Relaxed structures: CaCu2As2

Films of CaCu2As2 with (11-20) faces were cut to different thicknesses. Each has the bulk's composition, and bare surfaces. Indices refer to the conventional cell of the ordered crystal (P-3m1). The in-plane lattice was held at the bulk's, and all atoms relaxed.

CaCu2As2 (P-3m1), relaxed in r2SCAN:
{"group": "P-3m1", "cell": {"a": 3.966, "c": 7.013}, "sites": [["As", "2d", "1/3", "2/3", 0.7286], ["Ca", "1a", 0, 0, 0], ["Cu", "2d", "1/3", "2/3", 0.387]]}

CaCu2As2 (P-3m1), relaxed in PBEsol:
{"group": "P-3m1", "cell": {"a": 4.004, "c": 6.703}, "sites": [["As", "2d", "1/3", "2/3", 0.726], ["Ca", "1a", 0, 0, 0], ["Cu", "2d", "1/3", "2/3", 0.3684]]}

The (11-20) surface of CaCu2As2 (P-3m1), 4.0 Å film, relaxed in r2SCAN:
10
Lattice="7.0155 0 0 0 6.8681 0 0 0 15.0039" pbc="T T F"
As 1.844 1.147 6.458
Ca 0 3.434 6.549
As 5.172 5.721 6.458
Cu 4.239 0.928 6.93
Cu 2.776 5.94 6.93
Cu 2.776 2.506 8.074
Cu 4.239 4.362 8.074
Ca 0 0 8.455
As 5.172 2.287 8.546
As 1.844 4.581 8.546

The (11-20) surface of CaCu2As2 (P-3m1), 4.0 Å film, relaxed in PBEsol:
10
Lattice="6.6938 0 0 0 6.9412 0 0 0 15.0039" pbc="T T F"
As 1.711 1.132 6.456
Ca 0 3.471 6.476
As 4.983 5.809 6.456
Cu 4.08 0.937 6.95
Cu 2.614 6.004 6.95
Cu 2.614 2.534 8.054
Cu 4.08 4.408 8.054
Ca 0 0 8.528
As 4.983 2.338 8.548
As 1.711 4.603 8.548

The (11-20) surface of CaCu2As2 (P-3m1), 6.0 Å film, relaxed in r2SCAN:
15
Lattice="7.0155 0 0 0 6.8681 0 0 0 17.0079" pbc="T T F"
As 1.892 1.205 6.473
Ca 0 3.434 6.453
As 5.123 5.663 6.473
Cu 4.242 0.929 6.945
Cu 2.774 5.939 6.945
Ca 0 0 8.504
Cu 2.712 2.234 8.504
As 5.206 2.418 8.504
As 1.81 4.45 8.504
Cu 4.304 4.634 8.504
Cu 4.242 0.929 10.063
Cu 2.774 5.939 10.063
As 1.892 1.205 10.534
As 5.123 5.663 10.534
Ca 0 3.434 10.555

The (11-20) surface of CaCu2As2 (P-3m1), 6.0 Å film, relaxed in PBEsol:
15
Lattice="6.6938 0 0 0 6.9412 0 0 0 17.0079" pbc="T T F"
As 1.752 1.173 6.383
Ca 0 3.471 6.446
As 4.942 5.768 6.383
Cu 4.087 0.942 6.939
Cu 2.607 5.999 6.939
Ca 0 0 8.504
Cu 2.418 2.111 8.504
As 4.86 2.507 8.504
As 1.834 4.434 8.504
Cu 4.276 4.83 8.504
Cu 4.087 0.942 10.069
Cu 2.607 5.999 10.069
As 1.752 1.173 10.625
Ca 0 3.471 10.562
As 4.942 5.768 10.625

The (11-20) surface of CaCu2As2 (P-3m1), 8.0 Å film, relaxed in r2SCAN:
20
Lattice="7.0155 0 0 0 6.8681 0 0 0 19.0118" pbc="T T F"
As 1.937 1.245 6.464
Ca 0 3.434 6.457
As 5.079 5.623 6.464
Cu 4.26 0.918 6.929
Cu 2.756 5.95 6.929
Ca 0 0 8.42
Cu 2.705 2.191 8.542
As 5.158 2.407 8.468
As 1.857 4.462 8.468
Cu 4.311 4.677 8.542
As 1.857 1.028 10.544
Cu 4.311 1.243 10.469
Cu 2.705 5.625 10.469
As 5.158 5.841 10.544
Ca 0 3.434 10.592
Cu 2.756 2.516 12.083
Cu 4.26 4.352 12.083
As 5.079 2.189 12.547
As 1.937 4.679 12.547
Ca 0 0 12.555

The (11-20) surface of CaCu2As2 (P-3m1), 8.0 Å film, relaxed in PBEsol:
20
Lattice="6.6938 0 0 0 6.9412 0 0 0 19.0118" pbc="T T F"
As 1.786 1.211 6.413
Ca 0 3.471 6.436
As 4.908 5.73 6.413
Cu 4.091 0.933 6.907
Cu 2.603 6.009 6.907
Ca 0 0 8.457
Cu 2.463 2.158 8.516
As 4.877 2.457 8.456
As 1.817 4.485 8.456
Cu 4.23 4.783 8.516
Cu 4.23 1.312 10.496
Cu 2.463 5.629 10.496
As 1.817 1.014 10.556
Ca 0 3.471 10.555
As 4.877 5.927 10.556
Cu 2.603 2.538 12.105
Cu 4.091 4.403 12.105
Ca 0 0 12.576
As 4.908 2.259 12.599
As 1.786 4.682 12.599
